Relaxed structures: Ti2AlN

In Ti2AlN, one Ti atom in 16 was replaced by Na or Sb. All runs used one cell of 32 atoms, in which the atoms and the lattice relaxed.

Ti2AlN (P63/mmc), relaxed in r2SCAN+D3(BJ):
{"group": "P6_3/mmc", "cell": {"a": 2.962, "c": 13.537}, "sites": [["Al", "2c", "1/3", "2/3", 0.25], ["N", "2a", 0, 0, 0], ["Ti", "4f", "1/3", "2/3", 0.586]]}

Na substituting for Ti in Ti2AlN (P63/mmc), 1 in 16, relaxed in r2SCAN:
{"group": "P3m1", "cell": {"a": 5.99, "c": 13.669}, "sites": [["Al", "1a", 0, 0, 0.2505], ["Al", "1c", "2/3", "1/3", 0.7479], ["Al", "3d", 0.0034, 0.5017, 0.2495], ["Al", "3d", 0.173, 0.3461, 0.7537], ["N", "1b", "1/3", "2/3", 0.0017], ["N", "1b", "1/3", "2/3", 0.4998], ["N", "3d", 0.3334, 0.1667, 0.0009], ["N", "3d", 0.3461, 0.1731, 0.4946], ["Na", "1a", 0, 0, 0.597], ["Ti", "1a", 0, 0, 0.9168], ["Ti", "1c", "2/3", "1/3", 0.0872], ["Ti", "1c", "2/3", "1/3", 0.4086], ["Ti", "3d", 0.1655, 0.3309, 0.4155], ["Ti", "3d", 0.1667, 0.3335, 0.0861], ["Ti", "3d", 0.5001, 0.0002, 0.9165], ["Ti", "3d", 0.5017, 0.0035, 0.58]]}

Na substituting for Ti in Ti2AlN (P63/mmc), 1 in 16, relaxed in PBEsol:
{"group": "P3m1", "cell": {"a": 5.966, "c": 13.584}, "sites": [["Al", "1a", 0, 0, 0.2504], ["Al", "1c", "2/3", "1/3", 0.7477], ["Al", "3d", 0.0033, 0.5016, 0.2495], ["Al", "3d", 0.173, 0.3461, 0.7539], ["N", "1b", "1/3", "2/3", 0.0017], ["N", "1b", "1/3", "2/3", 0.4994], ["N", "3d", 0.3334, 0.1667, 0.0011], ["N", "3d", 0.3452, 0.1726, 0.4945], ["Na", "1a", 0, 0, 0.5978], ["Ti", "1a", 0, 0, 0.9175], ["Ti", "1c", "2/3", "1/3", 0.0864], ["Ti", "1c", "2/3", "1/3", 0.409], ["Ti", "3d", 0.1656, 0.3313, 0.416], ["Ti", "3d", 0.1667, 0.3334, 0.0854], ["Ti", "3d", 0.5002, 0.0004, 0.9173], ["Ti", "3d", 0.5018, 0.0036, 0.5791]]}

Na substituting for Ti in Ti2AlN (P63/mmc), 1 in 16, relaxed in r2SCAN+D3(BJ):
{"group": "P3m1", "cell": {"a": 5.957, "c": 13.596}, "sites": [["Al", "1a", 0, 0, 0.2505], ["Al", "1c", "2/3", "1/3", 0.7479], ["Al", "3d", 0.0034, 0.5017, 0.2495], ["Al", "3d", 0.1727, 0.3454, 0.7536], ["N", "1b", "1/3", "2/3", 0.0016], ["N", "1b", "1/3", "2/3", 0.4997], ["N", "3d", 0.3334, 0.1667, 0.0009], ["N", "3d", 0.3457, 0.1728, 0.4948], ["Na", "1a", 0, 0, 0.5971], ["Ti", "1a", 0, 0, 0.9163], ["Ti", "1c", "2/3", "1/3", 0.0876], ["Ti", "1c", "2/3", "1/3", 0.4083], ["Ti", "3d", 0.1655, 0.331, 0.4151], ["Ti", "3d", 0.1667, 0.3335, 0.0865], ["Ti", "3d", 0.5001, 0.0002, 0.916], ["Ti", "3d", 0.5017, 0.0034, 0.5806]]}

Sb substituting for Ti in Ti2AlN (P63/mmc), 1 in 16, relaxed in r2SCAN:
{"group": "P3m1", "cell": {"a": 5.965, "c": 13.979}, "sites": [["Al", "1a", 0, 0, 0.2475], ["Al", "1c", "2/3", "1/3", 0.7504], ["Al", "3d", 0.0041, 0.5021, 0.2464], ["Al", "3d", 0.1847, 0.3694, 0.7646], ["N", "1b", "1/3", "2/3", 0.0029], ["N", "1b", "1/3", "2/3", 0.4944], ["N", "3d", 0.3319, 0.166, 0.0035], ["N", "3d", 0.3471, 0.1735, 0.4836], ["Sb", "1a", 0, 0, 0.6354], ["Ti", "1a", 0, 0, 0.9166], ["Ti", "1c", "2/3", "1/3", 0.0874], ["Ti", "1c", "2/3", "1/3", 0.4022], ["Ti", "3d", 0.1657, 0.3314, 0.4099], ["Ti", "3d", 0.1666, 0.3331, 0.086], ["Ti", "3d", 0.5013, 0.0026, 0.9198], ["Ti", "3d", 0.504, 0.008, 0.5738]]}

Sb substituting for Ti in Ti2AlN (P63/mmc), 1 in 16, relaxed in PBEsol:
{"group": "P3m1", "cell": {"a": 5.935, "c": 13.883}, "sites": [["Al", "1a", 0, 0, 0.2476], ["Al", "1c", "2/3", "1/3", 0.7499], ["Al", "3d", 0.0031, 0.5016, 0.2466], ["Al", "3d", 0.1833, 0.3667, 0.7645], ["N", "1b", "1/3", "2/3", 0.0029], ["N", "1b", "1/3", "2/3", 0.4942], ["N", "3d", 0.3319, 0.166, 0.0034], ["N", "3d", 0.3444, 0.1722, 0.4849], ["Sb", "1a", 0, 0, 0.6313], ["Ti", "1a", 0, 0, 0.9172], ["Ti", "1c", "2/3", "1/3", 0.0866], ["Ti", "1c", "2/3", "1/3", 0.4038], ["Ti", "3d", 0.1661, 0.3323, 0.4102], ["Ti", "3d", 0.1666, 0.3331, 0.0856], ["Ti", "3d", 0.5012, 0.0024, 0.9202], ["Ti", "3d", 0.5032, 0.0064, 0.5735]]}

Sb substituting for Ti in Ti2AlN (P63/mmc), 1 in 16, relaxed in r2SCAN+D3(BJ):
{"group": "P3m1", "cell": {"a": 5.93, "c": 13.889}, "sites": [["Al", "1a", 0, 0, 0.2476], ["Al", "1c", "2/3", "1/3", 0.7501], ["Al", "3d", 0.0038, 0.5019, 0.2466], ["Al", "3d", 0.1843, 0.3687, 0.7639], ["N", "1b", "1/3", "2/3", 0.0028], ["N", "1b", "1/3", "2/3", 0.4946], ["N", "3d", 0.3318, 0.1659, 0.0033], ["N", "3d", 0.3459, 0.1729, 0.4843], ["Sb", "1a", 0, 0, 0.6341], ["Ti", "1a", 0, 0, 0.9156], ["Ti", "1c", "2/3", "1/3", 0.0877], ["Ti", "1c", "2/3", "1/3", 0.4025], ["Ti", "3d", 0.1659, 0.3317, 0.4096], ["Ti", "3d", 0.1665, 0.3331, 0.0863], ["Ti", "3d", 0.5012, 0.0025, 0.9192], ["Ti", "3d", 0.5036, 0.0071, 0.5752]]}
